Na2TaNbO6 (Pm)

This crystal was derived from K2TaNbO6 (Pmm2; itself made from KNbO3 by substitution) by replacing K by Na.

How was it computed?
We optimised the atoms and lattice with plane-wave PBEsol in VASP, keeping the symmetry. We then ran the hybrid PBE0@PBE (GPAW) on the result. For comparison we relaxed it with the machine-learned potential SevenNet-l3i5.

Computing times, on virtual CPUs of a shared server
Method | k-points | One run
PBEsol (VASP) | 6×3×6 | not given
PBE0@PBE (GPAW) | 3×2×3 | 2.1 min on 2 CPUs
SevenNet-l3i5 | n/a | under 1 s on 1 CPU
One run is the wall time to compute the 10-atom cell from scratch, at fixed geometry with those k-points, plus any analysis of its bands, orbitals and charges, which differs between methods.

A machine-learned potential finds that this structure, once disturbed, distorts and gains at least 16 meV per atom. The relaxed crystal lies within 0.1 Å of the higher symmetry Amm2. In a test of crystals so near a higher symmetry, about one in twenty had stopped over 1 meV per atom short of its minimum. The PBE0@PBE k-mesh misses a band edge, which was reached by a step of 0.20 eV along the PBEsol bands.

Where are the atoms?
The crystal is monoclinic (Pm). Its primitive cell in extended XYZ format, in Å:
10
Lattice="-3.9563 0 -0.0098 0 7.8612 0 -0.01 0 -3.9653" pbc="T T T"
O -2.009 0 -0.126
O -0.061 1.96 -0.126
O -0.059 0 -2.073
O -2.008 3.931 -0.121
O -0.061 5.901 -0.126
O -0.055 3.931 -2.071
Na -1.881 1.956 -1.909
Na -1.881 5.906 -1.909
Nb -3.901 0 -3.956
Ta -3.94 3.931 -0.036

What is known of its stability?
At 0 K, SevenNet-l3i5 finds it unstable, with imaginary vibration in a supercell of 40 atoms (down to 114i cm⁻¹).

What does the calculation predict?
Property | PBEsol | PBE0@PBE | SevenNet-l3i5
Band gap (eV) | 2.11 | 4.68 | n/a
Formation energy (eV/atom) | −2.651 | n/a | −2.518
Volume per atom (Å³) | 12.33 | n/a | 12.86
Bulk modulus (GPa) | n/a | n/a | 151

In PBEsol the gap is indirect; the valence edge is mainly O p; the conduction edge is mainly Nb d and Ta d. mBJ in the program VASP has no result, as it failed a test of convergence.